Relaxed structures: SrY2Al9

In SrY2Al9, one Sr atom in 4 was replaced by K, Zr or Ba. All runs used one cell of 48 atoms, in which the atoms and the lattice relaxed.

SrY2Al9 (R-3m), relaxed in PBEsol:
{"group": "R-3m", "cell": {"a": 5.62, "c": 26.224}, "sites": [["Al", "3b", 0, 0, 0.5], ["Al", "6c", 0, 0, 0.336], ["Al", "18h", 0.0081, 0.5041, 0.9149], ["Sr", "3a", 0, 0, 0], ["Y", "6c", 0, 0, 0.1427]]}

SrY2Al9 (R-3m), relaxed in r2SCAN+SOC:
{"group": "R-3m", "cell": {"a": 5.653, "c": 26.309}, "sites": [["Al", "3b", 0, 0, 0.5], ["Al", "6c", 0, 0, 0.3362], ["Al", "18h", 0.008, 0.504, 0.9153], ["Sr", "3a", 0, 0, 0], ["Y", "6c", 0, 0, 0.1427]]}

SrY2Al9 (R-3m), relaxed in HSE06:
{"group": "R-3m", "cell": {"a": 5.669, "c": 26.316}, "sites": [["Al", "3b", 0, 0, 0.5], ["Al", "6c", 0, 0, 0.3368], ["Al", "18h", 0.0091, 0.5045, 0.9149], ["Sr", "3a", 0, 0, 0], ["Y", "6c", 0, 0, 0.1427]]}

K substituting for Sr in SrY2Al9 (R-3m), 1 in 4, relaxed in r2SCAN:
{"group": "R-3m", "cell": {"a": 11.309, "c": 26.323}, "sites": [["Al", "3b", 0, 0, 0.5], ["Al", "6c", 0, 0, 0.3357], ["Al", "9d", 0, 0.5, 0.5], ["Al", "18h", 0.0008, 0.5004, 0.6638], ["Al", "18h", 0.0811, 0.1623, 0.7519], ["Al", "18h", 0.085, 0.1701, 0.582], ["Al", "36i", 0.0041, 0.2539, 0.0848], ["K", "3a", 0, 0, 0], ["Sr", "9e", 0, 0.5, 0], ["Y", "6c", 0, 0, 0.1413], ["Y", "18h", 0, 0.5, 0.1429]]}

K substituting for Sr in SrY2Al9 (R-3m), 1 in 4, relaxed in PBEsol:
{"group": "R-3m", "cell": {"a": 11.248, "c": 26.224}, "sites": [["Al", "3b", 0, 0, 0.5], ["Al", "6c", 0, 0, 0.3356], ["Al", "9d", 0, 0.5, 0.5], ["Al", "18h", 0.0007, 0.5004, 0.664], ["Al", "18h", 0.0811, 0.1622, 0.7523], ["Al", "18h", 0.0851, 0.1702, 0.5816], ["Al", "36i", 0.0042, 0.2539, 0.0852], ["K", "3a", 0, 0, 0], ["Sr", "9e", 0, 0.5, 0], ["Y", "6c", 0, 0, 0.1414], ["Y", "18h", 0, 0.5, 0.1428]]}

K substituting for Sr in SrY2Al9 (R-3m), 1 in 4, relaxed in r2SCAN+SOC:
{"group": "R-3m", "cell": {"a": 11.309, "c": 26.319}, "sites": [["Al", "3b", 0, 0, 0.5], ["Al", "6c", 0, 0, 0.3357], ["Al", "9d", 0, 0.5, 0.5], ["Al", "18h", 0.0008, 0.5004, 0.6638], ["Al", "18h", 0.0811, 0.1623, 0.7519], ["Al", "18h", 0.085, 0.1701, 0.582], ["Al", "36i", 0.0041, 0.2539, 0.0848], ["K", "3a", 0, 0, 0], ["Sr", "9e", 0, 0.5, 0], ["Y", "6c", 0, 0, 0.1413], ["Y", "18h", 0, 0.5, 0.1429]]}

K substituting for Sr in SrY2Al9 (R-3m), 1 in 4, relaxed in HSE06:
{"group": "R-3m", "cell": {"a": 11.34, "c": 26.338}, "sites": [["Al", "3b", 0, 0, 0.5], ["Al", "6c", 0, 0, 0.3362], ["Al", "9d", 0, 0.5, 0.5], ["Al", "18h", 0.0006, 0.5003, 0.6632], ["Al", "18h", 0.0809, 0.1618, 0.7524], ["Al", "18h", 0.0853, 0.1705, 0.5817], ["Al", "36i", 0.0047, 0.2545, 0.0851], ["K", "3a", 0, 0, 0], ["Sr", "9e", 0, 0.5, 0], ["Y", "6c", 0, 0, 0.1411], ["Y", "18h", 0, 0.5, 0.8571]]}

Zr substituting for Sr in SrY2Al9 (R-3m), 1 in 4, relaxed in r2SCAN:
48
Lattice="-5.6769 3.2718 -8.8352 -5.5671 -3.2606 8.7695 0.0452 6.4467 8.7709" pbc="T T T"
Y -5.685 3.275 -5.084
Al -2.904 1.67 -4.434
Al -7.073 2.487 -2.271
Al -5.693 4.88 -2.252
Al -4.291 2.471 -2.195
Al -2.222 1.286 -0.078
Al -8.517 1.676 -0.113
Al -5.72 6.61 -0.118
Sr -5.484 0.059 -0.023
Al -5.742 3.284 0.039
Sr -2.824 4.716 -0.023
Al -4.188 2.412 2.148
Al -8.455 0.021 2.159
Al -9.822 2.371 2.198
Al -7.091 2.41 2.202
Al -5.64 4.927 2.184
Al -6.981 7.296 2.216
Al -4.253 7.308 2.158
Al -2.848 0.051 2.279
Al -1.472 2.429 2.277
Y -5.645 0.001 3.727
Y -8.47 4.877 3.692
Y -2.832 4.875 3.725
Al -5.635 3.247 4.344
Al 0.007 3.258 4.397
Y -8.469 1.637 4.998
Y -2.836 1.627 4.984
Y -5.657 6.501 4.996
Al -7.028 -0.738 6.445
Al -2.88 6.44 6.445
Al -4.255 -0.782 6.512
Al -5.629 1.573 6.547
Al -9.833 4.117 6.545
Al -7.076 4.075 6.458
Al -4.188 4.071 6.545
Al -1.474 4.051 6.488
Al -8.483 6.449 6.554
Sr -2.872 1.676 8.742
Al -5.715 3.286 8.661
Al -5.566 -0.402 8.81
Al -8.244 4.751 8.805
Al -2.372 5.036 8.804
Zr -10.644 6.21 8.844
Al -5.568 1.586 10.911
Al -4.162 4.02 10.909
Al -6.933 3.995 11.013
Al -2.787 4.806 13.173
Y -5.587 3.215 13.831

Zr substituting for Sr in SrY2Al9 (R-3m), 1 in 4, relaxed in PBEsol:
48
Lattice="-5.6352 3.2479 -8.7855 -5.55 -3.2331 8.7369 0.0297 6.4177 8.738" pbc="T T T"
Y -5.651 3.255 -5.058
Al -2.89 1.663 -4.411
Al -7.025 2.47 -2.264
Al -4.259 2.453 -2.177
Al -5.654 4.845 -2.244
Al -2.249 1.302 -0.067
Al -8.457 1.667 -0.096
Al -5.682 6.557 -0.099
Sr -5.461 0.059 -0.016
Al -5.713 3.27 0.045
Sr -2.811 4.696 -0.016
Al -4.173 2.403 2.15
Al -8.418 0.029 2.161
Al -9.776 2.367 2.213
Al -7.058 2.402 2.215
Al -5.616 4.903 2.198
Al -6.955 7.257 2.231
Al -4.241 7.271 2.162
Al -2.845 0.056 2.287
Al -1.476 2.425 2.285
Y -5.623 0.007 3.721
Y -8.43 4.854 3.693
Y -2.825 4.853 3.719
Al -5.603 3.229 4.338
Y -8.431 1.634 4.987
Y -2.827 1.621 4.973
Y -5.636 6.469 4.986
Al -6.996 -0.731 6.418
Al -7.046 4.058 6.431
Al -2.871 6.408 6.419
Al -4.241 -0.778 6.486
Al -5.606 1.568 6.525
Al -1.469 4.037 6.462
Al -9.788 4.1 6.526
Al -4.17 4.055 6.526
Al -8.444 6.418 6.534
Al -5.693 3.272 8.642
Sr -2.867 1.671 8.715
Al -5.554 -0.371 8.782
Al -8.218 4.736 8.777
Al -2.398 5.007 8.777
Zr -10.618 6.192 8.794
Al -5.556 1.593 10.883
Al -4.162 4.006 10.878
Al -6.915 3.984 10.994
Al -5.545 0.013 13.119
Al -2.796 4.784 13.125
Y -5.575 3.208 13.781

Zr substituting for Sr in SrY2Al9 (R-3m), 1 in 4, relaxed in r2SCAN+SOC:
48
Lattice="-5.6784 3.2752 -8.8331 -5.5689 -3.2581 8.7699 0.04 6.4461 8.7696" pbc="T T T"
Y -5.691 3.28 -5.087
Al -2.906 1.673 -4.433
Al -7.078 2.492 -2.272
Al -5.699 4.883 -2.254
Al -4.298 2.477 -2.2
Al -2.187 1.267 -0.075
Al -8.525 1.683 -0.112
Al -5.725 6.608 -0.117
Sr -5.482 0.064 -0.022
Al -5.746 3.288 0.038
Sr -2.824 4.71 -0.022
Al -8.458 0.025 2.158
Al -9.825 2.379 2.204
Al -7.097 2.416 2.202
Al -4.197 2.417 2.153
Al -5.648 4.93 2.186
Al -6.99 7.296 2.219
Al -4.259 7.309 2.158
Al -2.858 0.056 2.279
Al -1.483 2.437 2.278
Y -5.65 0.004 3.728
Y -8.477 4.882 3.695
Y -2.838 4.878 3.726
Al -5.642 3.251 4.345
Al 0.003 3.259 4.397
Y -8.475 1.642 4.999
Y -2.841 1.63 4.984
Y -5.665 6.506 4.996
Al -7.036 -0.732 6.447
Al -2.888 6.445 6.446
Al -4.259 -0.776 6.509
Al -5.634 1.576 6.547
Al -9.839 4.122 6.547
Al -7.081 4.08 6.457
Al -4.192 4.075 6.546
Al -1.479 4.053 6.488
Al -8.489 6.453 6.555
Sr -2.877 1.678 8.743
Al -5.723 3.29 8.662
Al -5.562 -0.411 8.812
Al -8.243 4.749 8.807
Al -2.369 5.035 8.806
Zr -10.641 6.2 8.836
Al -5.574 1.587 10.91
Al -4.168 4.023 10.907
Al -6.938 3.997 11.016
Al -2.795 4.808 13.172
Y -5.594 3.219 13.832

Zr substituting for Sr in SrY2Al9 (R-3m), 1 in 4, relaxed in HSE06:
48
Lattice="-5.7275 3.3054 -8.8561 -5.5646 -3.2785 8.7626 0.0583 6.4484 8.7597" pbc="T T T"
Y -5.738 3.307 -5.119
Al -2.942 1.693 -4.443
Al -7.126 2.528 -2.317
Al -5.75 4.909 -2.298
Al -4.351 2.508 -2.232
Al -8.563 1.702 -0.158
Al -5.76 6.63 -0.164
Al -2.101 1.22 -0.093
Sr -5.482 0.072 -0.032
Al -5.77 3.3 0.026
Sr -2.83 4.705 -0.033
Al -8.477 0.025 2.147
Al -4.209 2.423 2.14
Al -4.273 7.324 2.142
Al -9.849 2.379 2.186
Al -7.123 2.423 2.19
Al -5.67 4.946 2.172
Al -7.006 7.313 2.198
Al -2.875 0.062 2.277
Al -1.498 2.446 2.276
Y -5.668 0.003 3.711
Y -8.512 4.901 3.662
Y -2.848 4.892 3.706
Al -5.662 3.262 4.321
Y -8.505 1.648 4.983
Y -2.851 1.635 4.966
Y -5.687 6.527 4.979
Al -7.067 -0.723 6.425
Al -7.106 4.094 6.418
Al -2.912 6.463 6.423
Al -4.276 -0.763 6.483
Al -5.649 1.581 6.518
Al -9.867 4.141 6.516
Al -4.205 4.083 6.515
Al -1.501 4.058 6.46
Al -8.52 6.467 6.522
Al -5.729 3.293 8.626
Sr -2.874 1.675 8.726
Al -5.538 -0.44 8.813
Al -8.215 4.732 8.803
Al -2.335 5.027 8.803
Zr -10.597 6.17 8.817
Al -5.566 1.574 10.899
Al -4.156 4.017 10.895
Al -6.923 3.983 11.018
Al -5.554 -0.011 13.155
Al -2.782 4.797 13.158
Y -5.596 3.214 13.839

Ba substituting for Sr in SrY2Al9 (R-3m), 1 in 4, relaxed in r2SCAN:
{"group": "R-3m", "cell": {"a": 11.328, "c": 26.366}, "sites": [["Al", "3b", 0, 0, 0.5], ["Al", "6c", 0, 0, 0.3358], ["Al", "9d", 0, 0.5, 0.5], ["Al", "18h", 0.0048, 0.5024, 0.3364], ["Al", "18h", 0.0809, 0.1618, 0.7522], ["Al", "18h", 0.0849, 0.1699, 0.5818], ["Al", "36i", 0.004, 0.2534, 0.0847], ["Ba", "3a", 0, 0, 0], ["Sr", "9e", 0, 0.5, 0], ["Y", "6c", 0, 0, 0.1422], ["Y", "18h", 0.0006, 0.5003, 0.1427]]}

Ba substituting for Sr in SrY2Al9 (R-3m), 1 in 4, relaxed in PBEsol:
{"group": "R-3m", "cell": {"a": 11.257, "c": 26.275}, "sites": [["Al", "3b", 0, 0, 0.5], ["Al", "6c", 0, 0, 0.3357], ["Al", "9d", 0, 0.5, 0.5], ["Al", "18h", 0.0038, 0.5019, 0.3362], ["Al", "18h", 0.081, 0.1619, 0.7525], ["Al", "18h", 0.085, 0.17, 0.5814], ["Al", "36i", 0.004, 0.253, 0.0851], ["Ba", "3a", 0, 0, 0], ["Sr", "9e", 0, 0.5, 0], ["Y", "6c", 0, 0, 0.1422], ["Y", "18h", 0.0005, 0.5003, 0.1425]]}

Ba substituting for Sr in SrY2Al9 (R-3m), 1 in 4, relaxed in r2SCAN+SOC:
{"group": "R-3m", "cell": {"a": 11.327, "c": 26.364}, "sites": [["Al", "3b", 0, 0, 0.5], ["Al", "6c", 0, 0, 0.3358], ["Al", "9d", 0, 0.5, 0.5], ["Al", "18h", 0.0048, 0.5024, 0.3364], ["Al", "18h", 0.0809, 0.1618, 0.7522], ["Al", "18h", 0.0849, 0.1699, 0.5818], ["Al", "36i", 0.004, 0.2534, 0.0847], ["Ba", "3a", 0, 0, 0], ["Sr", "9e", 0, 0.5, 0], ["Y", "6c", 0, 0, 0.1422], ["Y", "18h", 0.0006, 0.5003, 0.1427]]}

Ba substituting for Sr in SrY2Al9 (R-3m), 1 in 4, relaxed in HSE06:
{"group": "R-3m", "cell": {"a": 11.354, "c": 26.381}, "sites": [["Al", "3b", 0, 0, 0.5], ["Al", "6c", 0, 0, 0.3364], ["Al", "9d", 0, 0.5, 0.5], ["Al", "18h", 0.0044, 0.5022, 0.337], ["Al", "18h", 0.0807, 0.1614, 0.7526], ["Al", "18h", 0.0852, 0.1704, 0.5815], ["Al", "36i", 0.0044, 0.2534, 0.085], ["Ba", "3a", 0, 0, 0], ["Sr", "9e", 0, 0.5, 0], ["Y", "6c", 0, 0, 0.1423], ["Y", "18h", 0.0006, 0.5003, 0.1426]]}
